Relaxed structures: Cs2HfF4Cl2

One point defect at a time was put into Cs2HfF4Cl2: F vacancy; Cl vacancy; Hf interstitial. The perfect cell has 36 atoms. Its lattice was held, and the atoms relaxed.

Cs2HfF4Cl2 (C2/m), relaxed in HSE06:
{"group": "C2/m", "cell": {"a": 13.325, "b": 6.533, "c": 5.536, "beta": 93.48}, "sites": [["Cl", "4i", 0.1758, 0, 0.8571], ["Cs", "4i", 0.1409, 0.5, 0.6288], ["F", "8j", 0.0393, 0.2199, 0.235], ["Hf", "2a", 0, 0, 0]]}

Cs2HfF4Cl2 (C2/m), relaxed in PBEsol:
{"group": "C2/m", "cell": {"a": 12.774, "b": 6.475, "c": 5.435, "beta": 93.39}, "sites": [["Cl", "4i", 0.1798, 0, 0.8426], ["Cs", "4i", 0.1419, 0.5, 0.6416], ["F", "8j", 0.0441, 0.2219, 0.2365], ["Hf", "2a", 0, 0, 0]]}

Cs2HfF4Cl2 (C2/m), relaxed in r2SCAN:
{"group": "C2/m", "cell": {"a": 12.766, "b": 6.599, "c": 5.409, "beta": 93.47}, "sites": [["Cl", "4i", 0.1786, 0, 0.8316], ["Cs", "4i", 0.1415, 0.5, 0.648], ["F", "8j", 0.0468, 0.2183, 0.2349], ["Hf", "2a", 0, 0, 0]]}

Cs2HfF4Cl2 (C2/m), relaxed in r2SCAN+D3(BJ)-ATM:
{"group": "C2/m", "cell": {"a": 12.515, "b": 6.618, "c": 5.352, "beta": 93.68}, "sites": [["Cl", "4i", 0.179, 0, 0.8178], ["Cs", "4i", 0.1416, 0.5, 0.6588], ["F", "8j", 0.0512, 0.218, 0.234], ["Hf", "2a", 0, 0, 0]]}

A neutral F vacancy in Cs2HfF4Cl2 (C2/m), 36-atom cell, spin-polarized, relaxed in HSE06:
35
Lattice="0.3452 6.5328 -5.5257 -0.3452 6.5328 5.5257 13.3253 0 0.0226" pbc="T T T"
Cl 11.248 6.569 -4.741
F 0.742 5.122 -4.211
F 0.747 7.998 -4.206
Cs 5.085 6.567 -3.529
Cs 1.961 3.293 -2.031
Cs 8.881 6.575 -2.006
Cs 1.947 9.811 -2.006
F 6.59 8.292 -1.577
F 6.175 1.911 -1.394
F 6.358 4.753 -1.337
F 12.861 5.124 -1.26
F 12.854 7.981 -1.24
F 6.178 11.392 -0.869
Cl 9.096 3.287 -0.811
Cl 2.392 6.557 -0.798
Cl 9.028 9.814 -0.792
Hf 6.545 9.606 -0.074
Hf 13.3 0.03 0.035
Hf 6.696 3.275 -0.049
Hf 0.009 6.542 0.024
Cl 4.302 3.278 0.754
Cl 10.96 6.532 0.885
Cl 4.275 9.808 0.935
F 7.173 1.734 1.112
F 6.817 8.091 1.184
F 0.483 5.103 1.308
F 0.472 7.983 1.31
F 7.076 4.613 1.366
Cs 11.28 9.814 2.014
Cs 11.265 3.288 2.113
Cs 4.537 6.478 2.172
Cs 8.245 6.515 3.513
F 12.544 7.991 4.245
F 12.537 5.121 4.257
Cl 2.035 6.55 4.792

A neutral F vacancy in Cs2HfF4Cl2 (C2/m), 36-atom cell, spin-polarized, relaxed in PBEsol:
35
Lattice="0.3309 6.4751 -5.425 -0.3309 6.4751 5.425 12.7743 0 0.022" pbc="T T T"
Cl 10.731 6.506 -4.589
F 0.775 5.063 -4.121
F 0.782 7.94 -4.137
Cs 4.863 6.486 -3.524
Cs 1.883 3.25 -1.923
Cs 8.52 6.497 -1.926
Cs 1.893 9.715 -1.911
F 6.249 8.255 -1.571
F 5.839 1.895 -1.365
F 6.028 4.741 -1.284
F 12.264 5.061 -1.242
F 12.27 7.914 -1.238
Cl 2.353 6.488 -0.863
Cl 8.71 9.733 -0.87
F 5.874 11.322 -0.856
Cl 8.764 3.267 -0.841
Hf 6.297 9.551 -0.074
Hf 12.756 0.02 0.028
Hf 6.404 3.247 -0.026
Hf 0.012 6.483 0.021
Cl 4.05 3.227 0.836
Cl 10.457 6.481 0.944
Cl 4.066 9.701 0.972
F 6.931 1.7 1.106
F 6.633 8.048 1.173
F 0.528 5.046 1.291
F 0.519 7.93 1.283
F 6.805 4.583 1.387
Cs 10.791 9.737 1.911
Cs 10.806 3.253 1.997
Cs 4.346 6.414 2.05
Cs 7.92 6.485 3.522
F 11.967 7.916 4.145
F 11.968 5.045 4.173
Cl 2.012 6.48 4.62

A neutral F vacancy in Cs2HfF4Cl2 (C2/m), 36-atom cell, spin-polarized, relaxed in r2SCAN:
35
Lattice="0.3338 6.5986 -5.3986 -0.3338 6.5986 5.3986 12.7657 0 0.0145" pbc="T T T"
Cl 10.732 6.633 -4.511
F 0.812 5.187 -4.098
F 0.811 8.073 -4.117
Cs 4.863 6.588 -3.528
Cs 1.881 3.307 -1.869
Cs 1.888 9.907 -1.871
Cs 8.469 6.65 -1.848
F 6.198 8.495 -1.615
F 5.817 1.954 -1.371
F 5.97 4.803 -1.25
F 12.229 5.185 -1.231
F 12.235 8.05 -1.218
Cl 8.749 3.336 -0.904
Cl 2.348 6.613 -0.931
Cl 8.704 9.939 -0.907
F 5.82 11.511 -0.875
Hf 6.283 9.751 -0.07
Hf 12.744 0.023 0.03
Hf 6.402 3.294 -0.024
Hf 0.024 6.608 0.023
Cl 4.061 3.264 0.893
Cl 10.479 6.608 1.005
Cl 4.054 9.863 1.005
F 6.961 1.733 1.075
F 6.651 8.177 1.092
F 0.579 5.163 1.271
F 0.576 8.051 1.274
F 6.853 4.632 1.372
Cs 10.816 9.927 1.868
Cs 10.803 3.314 1.954
Cs 4.347 6.519 2
Cs 7.907 6.616 3.508
F 11.926 8.045 4.13
F 11.927 5.165 4.162
Cl 1.997 6.606 4.555

A neutral F vacancy in Cs2HfF4Cl2 (C2/m), 36-atom cell, spin-polarized, relaxed in r2SCAN+D3(BJ)-ATM:
35
Lattice="0.3381 6.6181 -5.341 -0.3381 6.6181 5.341 12.5147 0 -0.0117" pbc="T T T"
Cl 10.514 6.65 -4.411
F 0.848 8.103 -4.083
F 0.859 5.212 -4.049
Cs 4.783 6.598 -3.554
Cs 1.853 3.311 -1.798
Cs 8.293 6.671 -1.778
Cs 1.85 9.937 -1.803
F 6.025 8.527 -1.612
F 5.645 1.942 -1.343
F 5.787 4.8 -1.249
F 11.947 5.191 -1.229
F 11.944 8.06 -1.235
Cl 8.581 3.343 -0.996
Cl 2.32 6.631 -1.003
Cl 8.548 9.975 -0.976
F 5.671 11.545 -0.881
Hf 6.163 9.791 -0.078
Hf 12.49 0.022 0.007
Hf 6.273 3.299 -0.033
Hf 0.032 6.627 0.019
Cl 3.969 3.269 0.957
Cl 10.273 6.629 1.044
Cl 3.962 9.888 1.038
F 6.883 1.754 1.059
F 6.575 8.216 1.069
F 0.625 8.08 1.24
F 6.775 4.657 1.326
F 0.631 5.191 1.257
Cs 10.581 3.324 1.847
Cs 10.611 9.957 1.77
Cs 4.256 6.539 1.911
Cs 7.754 6.637 3.496
F 11.63 5.175 4.107
F 11.626 8.06 4.061
Cl 1.957 6.625 4.435

A neutral Cl vacancy in Cs2HfF4Cl2 (C2/m), 36-atom cell, spin-polarized, relaxed in HSE06:
35
Lattice="0.3452 6.5328 -5.5257 -0.3452 6.5328 5.5257 13.3253 0 0.0226" pbc="T T T"
Cl 11.297 6.533 -4.732
F 0.816 5.105 -4.219
F 0.816 7.961 -4.219
Cs 5.05 6.533 -3.541
Cs 1.995 3.327 -1.983
Cs 8.689 6.533 -1.997
Cs 1.995 9.738 -1.983
F 6.164 1.831 -1.276
F 6.179 4.706 -1.303
F 12.9 5.091 -1.255
F 12.9 7.974 -1.255
F 6.179 8.36 -1.303
F 6.164 11.234 -1.276
Cl 9.018 3.262 -0.784
Cl 9.018 9.803 -0.784
Hf 0.019 0 -0.001
Hf 6.634 3.278 0.004
Hf 0.051 6.533 0.01
Hf 6.634 9.788 0.004
Cl 4.238 3.294 0.802
Cl 4.238 9.772 0.802
Cl 10.884 6.533 0.879
F 7.072 1.848 1.313
F 7.059 4.72 1.3
F 0.567 5.098 1.285
F 0.567 7.967 1.285
F 7.059 8.345 1.3
F 7.072 11.218 1.313
Cs 11.352 3.284 2.043
Cs 11.352 9.781 2.043
Cs 4.588 6.533 2.086
Cs 8.307 6.533 3.454
F 12.57 5.087 4.253
F 12.57 7.978 4.253
Cl 2.065 6.533 4.735

A neutral Cl vacancy in Cs2HfF4Cl2 (C2/m), 36-atom cell, spin-polarized, relaxed in PBEsol:
35
Lattice="0.3309 6.4751 -5.425 -0.3309 6.4751 5.425 12.7743 0 0.022" pbc="T T T"
Cl 10.773 6.475 -4.577
F 0.843 5.046 -4.141
F 0.843 7.904 -4.141
Cs 4.781 6.475 -3.486
Cs 1.946 3.293 -1.891
Cs 8.317 6.475 -1.906
Cs 1.946 9.657 -1.891
F 5.854 1.804 -1.275
F 5.845 4.673 -1.27
F 5.845 8.277 -1.27
F 5.854 11.146 -1.275
F 12.332 5.036 -1.247
F 12.332 7.914 -1.247
Cl 8.702 3.234 -0.841
Cl 8.702 9.716 -0.841
Hf 6.357 3.235 0.007
Hf 0.058 6.475 0.007
Hf 6.357 9.715 0.007
Cl 4.011 3.236 0.877
Cl 10.406 6.475 0.913
Cl 4.011 9.714 0.877
F 6.834 1.799 1.295
F 6.826 4.679 1.287
F 0.626 5.045 1.259
F 0.626 7.905 1.259
F 6.826 8.271 1.287
F 6.834 11.151 1.295
Cs 10.88 3.249 1.946
Cs 4.369 6.475 1.919
Cs 10.88 9.701 1.946
Cs 7.947 6.475 3.465
F 11.996 5.03 4.158
F 11.996 7.921 4.158
Cl 2.037 6.475 4.567
Hf -0.31 6.475 5.417

A neutral Cl vacancy in Cs2HfF4Cl2 (C2/m), 36-atom cell, spin-polarized, relaxed in r2SCAN:
35
Lattice="0.3338 6.5986 -5.3986 -0.3338 6.5986 5.3986 12.7657 0 0.0145" pbc="T T T"
Cl 10.784 6.599 -4.503
F 0.892 5.169 -4.128
F 0.892 8.028 -4.128
Cs 4.741 6.599 -3.459
Cs 8.302 6.599 -1.874
Cs 1.94 3.357 -1.845
Cs 1.94 9.841 -1.845
F 5.811 1.865 -1.279
F 5.811 11.332 -1.279
F 5.789 4.737 -1.248
F 12.304 5.148 -1.244
F 12.304 8.049 -1.244
F 5.789 8.461 -1.248
Cl 8.679 3.292 -0.905
Cl 8.679 9.905 -0.905
Hf 6.347 3.287 0.002
Hf 0.087 6.599 -0.006
Hf 6.347 9.91 0.002
Cl 4.016 3.284 0.938
Cl 10.417 6.599 0.947
Cl 4.016 9.913 0.938
F 0.674 5.165 1.24
F 0.674 8.032 1.24
F 6.847 1.841 1.271
F 6.853 4.736 1.265
F 6.853 8.461 1.265
F 6.847 11.356 1.271
Cs 4.364 6.599 1.843
Cs 10.885 3.318 1.89
Cs 10.885 9.88 1.89
Cs 7.926 6.599 3.468
F 11.958 5.144 4.143
F 11.958 8.053 4.143
Cl 2.027 6.599 4.482
Hf -0.307 6.599 5.389

A neutral Cl vacancy in Cs2HfF4Cl2 (C2/m), 36-atom cell, spin-polarized, relaxed in r2SCAN+D3(BJ)-ATM:
35
Lattice="0.3381 6.6181 -5.341 -0.3381 6.6181 5.341 12.5147 0 -0.0117" pbc="T T T"
Cl 10.569 6.618 -4.422
F 0.943 5.193 -4.083
F 0.943 8.044 -4.083
Cs 4.576 6.618 -3.409
Cs 1.918 3.366 -1.775
Cs 8.132 6.618 -1.828
Cs 1.918 9.871 -1.775
F 5.648 1.886 -1.296
F 12.029 5.164 -1.264
F 12.029 8.072 -1.264
F 5.648 11.351 -1.296
F 5.605 4.752 -1.22
F 5.605 8.485 -1.22
Cl 8.521 3.302 -0.981
Cl 8.521 9.935 -0.981
Hf 6.219 3.287 -0.009
Hf 0.104 6.618 -0.023
Hf 6.219 9.95 -0.009
Cl 3.925 3.278 0.996
Cl 10.217 6.618 0.971
Cl 3.925 9.959 0.996
F 6.745 1.83 1.233
F 6.775 4.735 1.234
F 0.736 5.186 1.203
F 0.736 8.05 1.203
F 6.775 8.502 1.234
F 6.745 11.407 1.233
Cs 4.25 6.618 1.712
Cs 10.668 3.329 1.797
Cs 10.668 9.907 1.797
Cs 7.742 6.618 3.457
F 11.68 5.158 4.078
F 11.68 8.079 4.078
Cl 2.001 6.618 4.367
Hf -0.305 6.618 5.331
